Relaxed structures: BaSi2

Biaxial strain was applied to BaSi2 in the (001) plane. Positive strain is tensile. The atoms and the rest of the lattice relaxed, so that the only stress is the imposed one.

BaSi2 (P4332), relaxed in WC (GPAW):
{"group": "P4_332", "cell": {"a": 6.687}, "sites": [["Ba", "4a", 0.125, 0.125, 0.125], ["Si", "8c", 0.0817, 0.5817, 0.9183]]}

BaSi2 (P4332), -1.5% biaxial strain in the (001) plane, relaxed in r2SCAN (VASP):
{"group": "P4_32_12", "cell": {"a": 6.635, "c": 6.821}, "sites": [["Ba", "4a", 0.1245, 0.8755, 0.25], ["Si", "8b", 0.0831, 0.6664, 0.7946]]}

BaSi2 (P4332), -1.5% biaxial strain in the (001) plane, relaxed in PBEsol (Quantum ESPRESSO):
{"group": "P4_32_12", "cell": {"a": 6.57, "c": 6.769}, "sites": [["Ba", "4a", 0.124, 0.876, 0.25], ["Si", "8b", 0.0832, 0.6664, 0.7964]]}

BaSi2 (P4332), -0.75% biaxial strain in the (001) plane, relaxed in r2SCAN (VASP):
{"group": "P4_32_12", "cell": {"a": 6.686, "c": 6.777}, "sites": [["Ba", "4a", 0.1247, 0.8753, 0.25], ["Si", "8b", 0.0827, 0.6671, 0.7937]]}

BaSi2 (P4332), -0.75% biaxial strain in the (001) plane, relaxed in PBEsol (Quantum ESPRESSO):
{"group": "P4_32_12", "cell": {"a": 6.62, "c": 6.718}, "sites": [["Ba", "4a", 0.1245, 0.8755, 0.25], ["Si", "8b", 0.0824, 0.6674, 0.7948]]}

BaSi2 (P4332), +0.75% biaxial strain in the (001) plane, relaxed in r2SCAN (VASP):
{"group": "P4_32_12", "cell": {"a": 6.787, "c": 6.696}, "sites": [["Ba", "4a", 0.1253, 0.8747, 0.25], ["Si", "8b", 0.082, 0.6682, 0.7917]]}

BaSi2 (P4332), +0.75% biaxial strain in the (001) plane, relaxed in PBEsol (Quantum ESPRESSO):
{"group": "P4_32_12", "cell": {"a": 6.72, "c": 6.623}, "sites": [["Ba", "4a", 0.1256, 0.8744, 0.25], ["Si", "8b", 0.0812, 0.669, 0.7917]]}

BaSi2 (P4332), +1.5% biaxial strain in the (001) plane, relaxed in r2SCAN (VASP):
{"group": "P4_32_12", "cell": {"a": 6.837, "c": 6.658}, "sites": [["Ba", "4a", 0.1257, 0.8743, 0.25], ["Si", "8b", 0.0818, 0.6686, 0.7908]]}

BaSi2 (P4332), +1.5% biaxial strain in the (001) plane, relaxed in PBEsol (Quantum ESPRESSO):
{"group": "P4_32_12", "cell": {"a": 6.77, "c": 6.58}, "sites": [["Ba", "4a", 0.1262, 0.8738, 0.25], ["Si", "8b", 0.0807, 0.6695, 0.7901]]}

BaSi2 (P4332), +1.5% biaxial strain in the (001) plane, relaxed in WC (GPAW):
{"group": "P4_32_12", "cell": {"a": 6.787, "c": 6.596}, "sites": [["Ba", "4a", 0.1261, 0.8739, 0.25], ["Si", "8b", 0.0807, 0.6697, 0.7904]]}

BaSi2 (P4332), +1.5% biaxial strain in the (001) plane, other dimensions held, relaxed in r2SCAN (VASP):
{"group": "P4_32_12", "cell": {"a": 6.837, "c": 6.736}, "sites": [["Ba", "4a", 0.1254, 0.8746, 0.25], ["Si", "8b", 0.0821, 0.6682, 0.7916]]}

BaSi2 (P4332), +1.5% biaxial strain in the (001) plane, other dimensions held, relaxed in PBEsol (Quantum ESPRESSO):
{"group": "P4_32_12", "cell": {"a": 6.77, "c": 6.67}, "sites": [["Ba", "4a", 0.1256, 0.8744, 0.25], ["Si", "8b", 0.0814, 0.6688, 0.7916]]}
